Crystal record: MnCr3Ga2 (Amm2)

MnCr3Ga2 was built from Mn2Ga (I4/mmm) by replacing 75% of the Mn by Cr in an ordered pattern.

r2SCAN: meta-GGA DFT (VASP), gave the structure
PBEsol: plane-wave DFT (VASP), relaxed for itself
MACE-MPA-0: machine-learned potential, relaxed for itself
TPSS: meta-GGA DFT (VASP), at the r2SCAN geometry

Computing times, on virtual CPUs of a shared Intel Xeon server
Method | k-points | One run
r2SCAN (VASP) | 11×10×11 | not given
r2SCAN (GPAW) | 11×10×11 | 4.7 min on 8 CPUs
PBEsol (VASP) | 11×10×11 | not given
TPSS (VASP) | 11×10×11 | not given
TASK (VASP) | 11×10×11 | not given
MACE-MPA-0 | n/a | under 1 s on 1 CPU
One run is the wall time to compute the 6-atom cell from scratch, at fixed geometry with those k-points, plus any analysis of its bands, orbitals and charges, which differs between methods.

The properties listed below are for a state with no moment on Cr or Mn. The formation energy's elemental references include antiferromagnetic fcc Mn. The density of states is a broadened average over interpolated bands, and can be 20% or more from the value at the Fermi level itself. A review of the runs doubts the formation energy from r2SCAN (VASP), as a missing or small moment may come from starting with too little spin, or none.

Property | r2SCAN | PBEsol | MACE-MPA-0 | TPSS
Formation energy (eV/atom) | 0.130 | −0.099 | −0.086 | n/a
Volume per atom (Å³) | 11.99 | 11.86 | 12.91 | n/a
Bulk modulus (GPa) | n/a | n/a | 128 | n/a
Density of states within 0.4 eV of E_F (states/eV per atom) | 0.70 | 0.78 | n/a | 0.76

It has no band gap in r2SCAN, and the states at the Fermi level are mainly Cr d and Mn d.

At 0 K, MACE-MPA-0 finds no imaginary vibration in a supercell of 48 atoms. In r2SCAN it is unstable against its elements.

The crystal is orthorhombic (Amm2). Its primitive cell in POSCAR format:
MnCr3Ga2
1.0
2.9053 0 -2.9053
2.9044 0 2.9044
-1.4527 -4.264 1.4527
Cr Mn Ga
3 1 2
Direct
0.6832 0 0.3664
0.1825 0.5 0.365
0.3175 0 0.635
0.818 0.5 0.6361
0.9995 0 0.999
0.4993 0.5 0.9985